Relaxed structures: CuAuSn

In CuAuSn, every Cu atom was replaced by Co, Ni or In. Each began in the structure of CuAuSn, and the atoms and the lattice relaxed within its symmetry.

CoAuSn (I4/mmm), relaxed in PBEsol (VASP):
{"group": "I4/mmm", "cell": {"a": 4.022, "c": 12.402}, "sites": [["Au", "4e", 0, 0, 0.1365], ["Co", "4c", 0, 0.5, 0], ["Sn", "4e", 0, 0, 0.3587]]}

NiAuSn (I4/mmm), relaxed in PBEsol (VASP):
{"group": "I4/mmm", "cell": {"a": 4.034, "c": 12.503}, "sites": [["Au", "4e", 0, 0, 0.1361], ["Ni", "4c", 0, 0.5, 0], ["Sn", "4e", 0, 0, 0.3553]]}

InAuSn (I4/mmm), unstable to distortion according to a learned potential, relaxed in r2SCAN (VASP):
{"group": "I4/mmm", "cell": {"a": 4.183, "c": 15.971}, "sites": [["Au", "4e", 0, 0, 0.1442], ["In", "4c", 0, 0.5, 0], ["Sn", "4e", 0, 0, 0.319]]}

InAuSn (I4/mmm), unstable to distortion according to a learned potential, relaxed in PBEsol (VASP):
{"group": "I4/mmm", "cell": {"a": 4.152, "c": 15.742}, "sites": [["Au", "4e", 0, 0, 0.1418], ["In", "4c", 0, 0.5, 0], ["Sn", "4e", 0, 0, 0.319]]}
